Relaxed structures: Sr3Al11

One point defect at a time was put into Sr3Al11: Al vacancy (6-fold site); Al vacancy (5-fold site). The perfect cell has 42 atoms. Its lattice was held, and the atoms relaxed.

Sr3Al11 (Immm), relaxed in r2SCAN:
{"group": "Immm", "cell": {"a": 4.485, "b": 10.28, "c": 13.221}, "sites": [["Al", "2d", 0, 0.5, 0], ["Al", "4h", 0, 0.2089, 0.5], ["Al", "8l", 0, 0.2761, 0.1401], ["Al", "8l", 0, 0.3671, 0.3386], ["Sr", "2a", 0, 0, 0], ["Sr", "4i", 0, 0, 0.3106]]}

Sr3Al11 (Immm), relaxed in PBEsol:
{"group": "Immm", "cell": {"a": 4.457, "b": 10.219, "c": 13.092}, "sites": [["Al", "2d", 0, 0.5, 0], ["Al", "4h", 0, 0.2067, 0.5], ["Al", "8l", 0, 0.2764, 0.1399], ["Al", "8l", 0, 0.368, 0.3386], ["Sr", "2a", 0, 0, 0], ["Sr", "4i", 0, 0, 0.3104]]}

A neutral Al vacancy (6-fold site) in Sr3Al11 (Immm), 42-atom cell, relaxed in r2SCAN:
41
Lattice="0 -10.2797 0 6.7271 -5.1398 6.6104 -6.7271 -5.1398 6.6104" pbc="T T T"
Al 0.004 -5.18 0.006
Sr -0.008 -0.021 0.017
Al -0.038 -2.875 1.847
Al 0.047 -7.478 1.881
Sr -2.313 -5.259 2.451
Sr 2.242 -5.153 2.505
Sr -0.003 -10.275 4.114
Al -0.012 -3.777 4.422
Al 4.496 -3.777 4.422
Al -0.021 -6.475 4.475
Al 4.506 -6.475 4.475
Al -4.485 -3.865 4.499
Al 2.242 -7.895 4.609
Al -4.485 -6.586 4.622
Al -2.281 -12.62 4.719
Al 2.242 -12.546 4.813
Al -2.242 -8 4.774
Al 2.242 -9.897 6.515
Sr 2.242 -15.391 6.619
Al -0.126 -12.478 6.563
Al 4.611 -12.478 6.563
Al -4.485 -12.436 6.605
Al -2.246 -10.32 6.616
Al 0.005 -8.078 6.626
Al 4.48 -8.078 6.626
Sr -2.235 -5.161 6.627
Al -4.485 -8.187 6.687
Al -2.289 -12.618 8.492
Al -2.204 -8.015 8.457
Al 2.242 -7.933 8.564
Al -4.485 -14.115 8.694
Al 0.014 -13.966 8.747
Al 4.47 -13.966 8.747
Al -4.485 -16.841 8.801
Al 0 -16.72 8.758
Al 4.485 -16.72 8.758
Sr 0.071 -10.398 9.062
Sr -2.24 -15.414 10.725
Sr 2.242 -15.386 10.735
Al 0.039 -17.76 11.329
Al 0 -13.14 11.384

A neutral Al vacancy (6-fold site) in Sr3Al11 (Immm), 42-atom cell, relaxed in PBEsol:
41
Lattice="0 -10.2189 0 6.686 -5.1094 6.5462 -6.686 -5.1094 6.5462" pbc="T T T"
Al -0.009 -5.117 0.014
Al -0.002 -7.411 1.819
Al -0.023 -2.831 1.858
Sr -2.275 -5.201 2.464
Sr 2.229 -5.147 2.49
Sr -0.014 -10.191 4.042
Al -0.007 -6.474 4.435
Al 4.464 -6.474 4.435
Al -4.457 -3.818 4.446
Al -0.011 -3.785 4.406
Al 4.468 -3.785 4.406
Al -4.457 -6.538 4.532
Al 2.229 -12.517 4.642
Al -2.237 -12.521 4.695
Al -2.237 -7.953 4.749
Al 2.229 -7.929 4.696
Sr 2.229 -15.308 6.537
Al -4.457 -12.33 6.532
Al 0.01 -12.329 6.495
Al 4.447 -12.329 6.495
Al 2.229 -10.126 6.479
Sr -2.212 -15.334 6.56
Sr 6.67 -15.334 6.56
Al -2.22 -10.227 6.56
Al -4.457 -8.157 6.616
Al -0.005 -8.085 6.58
Al 4.463 -8.085 6.58
Al -2.227 -12.521 8.365
Al -2.206 -7.941 8.404
Al 2.229 -7.932 8.417
Al -4.457 -16.67 8.648
Al -4.457 -13.972 8.636
Al 0.019 -16.607 8.661
Al 4.438 -16.607 8.661
Al 0.098 -13.853 8.661
Al 4.359 -13.853 8.661
Sr 0.046 -10.311 9.01
Sr -2.214 -15.3 10.588
Sr 2.229 -15.313 10.645
Al 0.008 -17.631 11.241
Al 0.009 -13.062 11.295

A neutral Al vacancy (5-fold site) in Sr3Al11 (Immm), 42-atom cell, relaxed in r2SCAN:
41
Lattice="0 -10.2797 0 6.7271 -5.1398 6.6104 -6.7271 -5.1398 6.6104" pbc="T T T"
Sr 0.002 -10.262 0.007
Al -0.047 -2.875 1.768
Al 0.042 -7.482 1.931
Sr 2.242 -5.095 2.492
Sr -2.329 -5.242 2.55
Sr 0.028 -10.307 4.117
Al -0.015 -3.772 4.412
Al -0.043 -6.503 4.499
Al 4.528 -6.503 4.499
Al -2.292 -12.619 4.647
Al 2.242 -7.913 4.629
Al -4.485 -3.834 4.566
Al -2.223 -8.062 4.949
Al 2.242 -12.576 4.975
Al -4.485 -7.873 6.455
Sr -2.244 -15.402 6.618
Al -0.18 -12.493 6.571
Al 4.664 -12.493 6.571
Al -4.485 -12.405 6.613
Al -2.21 -10.43 6.621
Al 6.695 -10.43 6.621
Al 2.242 -9.988 6.649
Al 0.085 -8.129 6.646
Al 4.4 -8.129 6.646
Sr 2.242 -5.185 6.577
Al 2.242 -12.5 7.902
Al -2.195 -8.015 8.379
Al -2.284 -12.621 8.542
Al -0.008 -16.694 8.729
Al 4.492 -16.694 8.729
Al -4.485 -14.131 8.708
Al 2.242 -7.875 8.655
Al -4.485 -16.877 8.774
Al 0.052 -13.943 8.816
Al 4.433 -13.943 8.816
Sr 0.086 -10.382 9.161
Sr -2.27 -15.447 10.727
Sr 2.242 -15.391 10.752
Al -2.227 -8.912 11.022
Al 0.05 -17.758 11.257
Al -0.02 -13.202 11.559

A neutral Al vacancy (5-fold site) in Sr3Al11 (Immm), 42-atom cell, relaxed in PBEsol:
41
Lattice="0 -10.2189 0 6.686 -5.1094 6.5462 -6.686 -5.1094 6.5462" pbc="T T T"
Sr -0.011 -10.204 0.015
Al -0.041 -2.859 1.753
Al 0.048 -7.427 1.904
Sr -2.29 -5.193 2.519
Sr 2.229 -5.062 2.473
Sr 0.016 -10.246 4.071
Al -0.007 -3.738 4.379
Al 4.465 -3.738 4.379
Al -0.036 -6.445 4.46
Al 4.493 -6.445 4.46
Al -4.457 -3.884 4.532
Al -2.292 -12.543 4.622
Al 2.229 -7.881 4.592
Al -2.228 -7.968 4.838
Al 2.229 -12.481 4.929
Al -4.457 -7.855 6.392
Al -0.156 -12.373 6.518
Al 4.613 -12.373 6.518
Al -4.457 -12.322 6.543
Al -2.212 -10.31 6.55
Al 6.67 -10.31 6.55
Sr 2.229 -5.154 6.519
Sr -2.217 -15.313 6.561
Al 2.229 -10.022 6.574
Al 0.078 -8.114 6.568
Al 4.379 -8.114 6.568
Al 2.229 -12.468 7.96
Al -2.188 -7.969 8.3
Al -2.277 -12.536 8.45
Al -0.006 -16.608 8.639
Al 4.463 -16.608 8.639
Al -4.457 -14.069 8.617
Al 2.229 -7.863 8.558
Al -4.457 -16.78 8.706
Al 0.039 -13.888 8.719
Al 4.419 -13.888 8.719
Sr 0.061 -10.302 9.065
Sr -2.245 -15.356 10.617
Sr 2.229 -15.295 10.632
Al 0.063 -17.652 11.168
Al 0 -13.078 11.385
